Relaxed structures: GaAl3As3Sb

Films of GaAl3As3Sb with (11-20) faces were cut to different thicknesses. Each has the bulk's composition, and bare surfaces. Indices refer to the conventional cell of the ordered crystal (P3m1). The in-plane lattice was held at the bulk's, and all atoms relaxed.

The (11-20) surface of GaAl3As3Sb (P3m1), 4.1 Å film, relaxed in HSE06:
16
Lattice="13.4984 0 0 0 7.0887 0 0 0 15.0411" pbc="T T F"
Sb 12.541 5.909 6.046
As 2.454 1.122 6.363
As 9.103 1.1 6.368
As 5.776 6.031 6.363
Al 0.214 0.847 7.222
Ga 6.855 0.922 7.224
Al 3.533 6.245 7.234
Al 10.17 6.179 7.17
Al 3.533 2.7 7.807
Al 0.214 4.391 7.819
Ga 6.855 4.466 7.817
Al 10.17 2.635 7.871
As 5.776 2.487 8.678
As 9.103 4.644 8.673
As 2.454 4.666 8.678
Sb 12.541 2.364 8.995

The (11-20) surface of GaAl3As3Sb (P3m1), 4.1 Å film, relaxed in PBEsol:
16
Lattice="13.4698 0 0 0 7.0709 0 0 0 15.0411" pbc="T T F"
Sb 12.51 5.9 6.032
As 2.444 1.114 6.34
As 9.08 1.082 6.347
As 5.766 6.029 6.36
Al 0.215 0.842 7.238
Ga 6.846 0.931 7.232
Al 10.151 6.156 7.189
Al 3.526 6.231 7.253
Al 3.526 2.695 7.788
Al 0.215 4.377 7.803
Ga 6.846 4.466 7.809
Al 10.151 2.62 7.852
As 5.766 2.494 8.681
As 2.444 4.649 8.702
As 9.08 4.617 8.695
Sb 12.51 2.364 9.009

The (11-20) surface of GaAl3As3Sb (P3m1), 4.1 Å film, relaxed in r2SCAN:
16
Lattice="13.5014 0 0 0 7.0817 0 0 0 15.0411" pbc="T T F"
Sb 12.541 5.898 6.046
As 2.455 1.119 6.374
As 9.102 1.099 6.377
As 5.781 6.03 6.382
Al 0.213 0.846 7.217
Ga 6.861 0.925 7.222
Al 3.537 6.239 7.236
Al 10.168 6.171 7.164
Al 3.537 2.698 7.805
Al 0.213 4.387 7.824
Ga 6.861 4.466 7.819
Al 10.168 2.631 7.877
As 5.781 2.489 8.659
As 9.102 4.64 8.664
As 2.455 4.66 8.668
Sb 12.541 2.357 8.995

The (11-20) surface of GaAl3As3Sb (P3m1), 6.1 Å film, relaxed in HSE06:
24
Lattice="13.4984 0 0 0 7.0887 0 0 0 17.0822" pbc="T T F"
Sb 12.617 5.69 6.087
As 2.6 1.291 6.348
As 5.872 5.784 6.348
As 9.149 1.315 6.354
Al 0.286 0.806 6.821
Ga 6.861 0.826 6.937
Al 10.179 6.286 6.913
Al 3.584 6.271 6.953
Al 3.267 2.267 8.541
Al 9.825 2.289 8.541
As 5.796 2.4 8.541
Sb 12.55 2.394 8.541
As 2.5 4.706 8.541
As 9.13 4.732 8.541
Ga 6.589 4.827 8.541
Al 13.482 4.911 8.541
Ga 6.861 0.826 10.145
Al 3.584 6.271 10.129
Al 10.179 6.286 10.17
Al 0.286 0.806 10.261
As 2.6 1.291 10.734
As 9.149 1.315 10.728
As 5.872 5.784 10.734
Sb 12.617 5.69 10.995

The (11-20) surface of GaAl3As3Sb (P3m1), 6.1 Å film, relaxed in PBEsol:
24
Lattice="13.4698 0 0 0 7.0709 0 0 0 17.0822" pbc="T T F"
Sb 12.588 5.669 6.082
As 2.598 1.291 6.335
As 9.125 1.316 6.342
As 5.872 5.765 6.344
Al 0.291 0.793 6.852
Al 10.161 6.279 6.937
Ga 6.851 0.817 6.96
Al 3.587 6.262 6.977
Al 3.251 2.236 8.541
Al 9.787 2.263 8.541
As 5.779 2.404 8.541
Sb 12.511 2.409 8.541
As 2.489 4.679 8.541
As 9.098 4.709 8.541
Ga 6.571 4.83 8.541
Al 13.453 4.936 8.541
Ga 6.851 0.817 10.122
Al 3.587 6.262 10.105
Al 10.161 6.279 10.145
Al 0.291 0.793 10.23
As 2.598 1.291 10.747
As 9.125 1.316 10.74
As 5.872 5.765 10.738
Sb 12.588 5.669 11

The (11-20) surface of GaAl3As3Sb (P3m1), 6.1 Å film, relaxed in r2SCAN:
24
Lattice="13.5014 0 0 0 7.0817 0 0 0 17.0822" pbc="T T F"
Sb 12.618 5.686 6.085
As 2.601 1.286 6.353
As 9.144 1.306 6.36
As 5.878 5.785 6.356
Al 0.285 0.813 6.811
Ga 6.864 0.827 6.943
Al 3.588 6.262 6.95
Al 10.174 6.272 6.908
Al 3.274 2.267 8.541
Al 9.826 2.288 8.541
As 5.799 2.402 8.541
Sb 12.551 2.394 8.541
As 2.504 4.701 8.541
As 9.128 4.725 8.541
Ga 6.595 4.822 8.541
Al 13.493 4.906 8.541
Ga 6.864 0.827 10.139
Al 3.588 6.262 10.132
Al 10.174 6.272 10.174
Al 0.285 0.813 10.271
As 2.601 1.286 10.73
As 9.144 1.306 10.723
As 5.878 5.785 10.727
Sb 12.618 5.686 10.997

The (11-20) surface of GaAl3As3Sb (P3m1), 8.2 Å film, relaxed in HSE06:
32
Lattice="13.4984 0 0 0 7.0887 0 0 0 19.1233" pbc="T T F"
Sb 12.61 5.738 5.957
As 2.602 1.249 6.373
As 9.169 1.27 6.397
As 5.895 5.831 6.371
Al 0.302 0.757 6.903
Al 10.239 6.28 7.009
Ga 6.905 0.818 7.077
Al 3.641 6.291 7.078
Al 0.041 4.834 8.304
Al 3.298 2.319 8.472
Al 9.893 2.334 8.483
Ga 6.635 4.777 8.468
As 5.808 2.4 8.584
Sb 12.587 2.381 8.57
As 2.523 4.708 8.553
As 9.144 4.721 8.554
As 5.808 5.945 10.54
As 2.523 1.164 10.571
As 9.144 1.177 10.569
Al 9.893 5.879 10.641
Sb 12.587 5.926 10.554
Ga 6.635 1.232 10.656
Al 3.298 5.864 10.651
Al 0.041 1.29 10.82
Al 3.641 2.747 12.045
Ga 6.905 4.363 12.047
Al 10.239 2.736 12.115
Al 0.302 4.301 12.221
As 9.169 4.814 12.726
As 5.895 2.287 12.753
As 2.602 4.794 12.751
Sb 12.61 2.194 13.166

The (11-20) surface of GaAl3As3Sb (P3m1), 8.2 Å film, relaxed in PBEsol:
32
Lattice="13.4698 0 0 0 7.0709 0 0 0 19.1233" pbc="T T F"
Sb 12.58 5.723 5.938
As 2.594 1.247 6.368
As 9.151 1.267 6.395
As 5.894 5.817 6.382
Al 0.305 0.733 6.948
Al 10.233 6.274 7.044
Ga 6.902 0.811 7.108
Al 3.647 6.29 7.117
Al 0.037 4.84 8.289
Al 3.282 2.3 8.476
Al 9.863 2.317 8.491
Ga 6.618 4.774 8.483
As 5.792 2.404 8.583
Sb 12.553 2.387 8.586
As 2.512 4.685 8.554
As 9.115 4.699 8.555
As 5.792 5.939 10.54
Sb 12.553 5.923 10.538
As 2.512 1.149 10.569
Ga 6.618 1.238 10.641
As 9.115 1.163 10.568
Al 3.282 5.835 10.647
Al 9.863 5.853 10.632
Al 0.037 1.304 10.835
Al 3.647 2.754 12.007
Ga 6.902 4.347 12.015
Al 10.233 2.738 12.079
Al 0.305 4.268 12.176
As 5.894 2.282 12.741
As 9.151 4.803 12.728
As 2.594 4.783 12.756
Sb 12.58 2.188 13.185

The (11-20) surface of GaAl3As3Sb (P3m1), 8.2 Å film, relaxed in r2SCAN:
32
Lattice="13.5014 0 0 0 7.0817 0 0 0 19.1233" pbc="T T F"
Sb 12.609 5.727 5.956
As 2.604 1.245 6.38
As 9.161 1.265 6.407
As 5.901 5.829 6.387
Al 0.3 0.762 6.883
Al 10.229 6.266 6.995
Ga 6.905 0.821 7.081
Al 3.641 6.279 7.07
Al 0.047 4.832 8.308
Al 3.304 2.32 8.474
Al 9.896 2.334 8.485
As 2.527 4.704 8.549
Ga 6.643 4.772 8.476
As 5.813 2.401 8.58
Sb 12.59 2.378 8.559
As 9.144 4.717 8.552
As 5.813 5.942 10.543
As 2.527 1.163 10.574
Ga 6.643 1.231 10.647
As 9.144 1.177 10.571
Al 3.304 5.86 10.65
Al 9.896 5.875 10.639
Sb 12.59 5.919 10.564
Al 0.047 1.291 10.816
Ga 6.905 4.362 12.043
Al 3.641 2.738 12.054
Al 10.229 2.725 12.129
Al 0.3 4.303 12.241
As 5.901 2.288 12.736
As 2.604 4.786 12.743
As 9.161 4.806 12.716
Sb 12.609 2.186 13.168

The (11-20) surface of GaAl3As3Sb (P3m1), 10.2 Å film, relaxed in HSE06:
40
Lattice="13.4984 0 0 0 7.0887 0 0 0 21.1644" pbc="T T F"
Sb 12.624 5.712 5.972
As 2.64 1.254 6.384
As 9.179 1.274 6.411
As 5.915 5.812 6.405
Al 0.324 0.758 6.822
Al 10.255 6.286 7.008
Ga 6.921 0.807 7.075
Al 3.661 6.29 7.082
Al 0.053 4.833 8.333
Sb 12.584 2.39 8.432
Al 3.328 2.318 8.497
Al 9.899 2.331 8.504
As 2.533 4.696 8.544
Ga 6.655 4.779 8.516
As 5.825 2.41 8.566
As 9.158 4.716 8.552
Al 0.098 1.24 10.582
As 2.572 1.188 10.582
Ga 6.638 1.197 10.582
As 9.137 1.2 10.582
Al 3.324 5.892 10.582
As 5.829 5.908 10.582
Al 9.92 5.919 10.582
Sb 12.604 5.899 10.582
As 5.825 2.41 12.599
As 2.533 4.696 12.621
As 9.158 4.716 12.612
Ga 6.655 4.779 12.648
Al 3.328 2.318 12.667
Al 9.899 2.331 12.66
Sb 12.584 2.39 12.732
Al 0.053 4.833 12.831
Ga 6.921 0.807 14.09
Al 3.661 6.29 14.083
Al 10.255 6.286 14.156
Al 0.324 0.758 14.342
As 2.64 1.254 14.78
As 9.179 1.274 14.754
As 5.915 5.812 14.759
Sb 12.624 5.712 15.193

The (11-20) surface of GaAl3As3Sb (P3m1), 10.2 Å film, relaxed in PBEsol:
40
Lattice="13.4698 0 0 0 7.0709 0 0 0 21.1644" pbc="T T F"
Sb 12.596 5.689 5.966
As 2.638 1.254 6.379
As 9.161 1.274 6.411
As 5.914 5.797 6.417
Al 0.331 0.735 6.86
Al 10.251 6.284 7.048
Ga 6.919 0.798 7.112
Al 3.668 6.289 7.123
Al 0.05 4.839 8.334
Sb 12.549 2.394 8.433
Al 3.318 2.3 8.5
Al 9.868 2.316 8.513
As 2.523 4.674 8.547
Ga 6.641 4.775 8.528
As 5.813 2.412 8.572
As 9.131 4.697 8.554
Al 0.096 1.248 10.582
As 2.567 1.177 10.582
Ga 6.615 1.196 10.582
As 9.104 1.19 10.582
Al 3.31 5.867 10.582
As 5.813 5.896 10.582
Al 9.886 5.898 10.582
Sb 12.566 5.891 10.582
As 5.813 2.412 12.593
As 2.523 4.674 12.618
As 9.131 4.697 12.61
Ga 6.641 4.775 12.636
Al 3.318 2.3 12.664
Al 9.868 2.316 12.652
Sb 12.549 2.394 12.731
Al 0.05 4.839 12.831
Al 3.668 6.289 14.041
Ga 6.919 0.798 14.052
Al 10.251 6.284 14.117
Al 0.331 0.735 14.304
As 5.914 5.797 14.747
As 2.638 1.254 14.785
As 9.161 1.274 14.753
Sb 12.596 5.689 15.198

The (11-20) surface of GaAl3As3Sb (P3m1), 10.2 Å film, relaxed in r2SCAN:
40
Lattice="13.5014 0 0 0 7.0817 0 0 0 21.1644" pbc="T T F"
Sb 12.623 5.705 5.966
As 2.64 1.249 6.391
As 9.171 1.268 6.42
As 5.92 5.81 6.42
Al 0.322 0.763 6.808
Al 10.247 6.272 6.996
Ga 6.921 0.809 7.084
Al 3.661 6.278 7.076
Al 0.059 4.83 8.331
Sb 12.585 2.389 8.428
Al 3.334 2.317 8.5
Al 9.899 2.331 8.506
As 2.537 4.691 8.543
Ga 6.661 4.774 8.523
As 5.829 2.409 8.57
As 9.157 4.712 8.553
Al 0.102 1.241 10.582
As 2.575 1.188 10.582
Ga 6.645 1.196 10.582
As 9.138 1.2 10.582
Al 3.33 5.887 10.582
As 5.834 5.903 10.582
Al 9.922 5.914 10.582
Sb 12.607 5.893 10.582
As 5.829 2.409 12.595
As 2.537 4.691 12.621
As 9.157 4.712 12.612
Ga 6.661 4.774 12.642
Al 3.334 2.317 12.665
Al 9.899 2.331 12.659
Sb 12.585 2.389 12.736
Al 0.059 4.83 12.833
Ga 6.921 0.809 14.081
Al 3.661 6.278 14.089
Al 10.247 6.272 14.168
Al 0.322 0.763 14.356
As 9.171 1.268 14.745
As 5.92 5.81 14.745
As 2.64 1.249 14.773
Sb 12.623 5.705 15.198
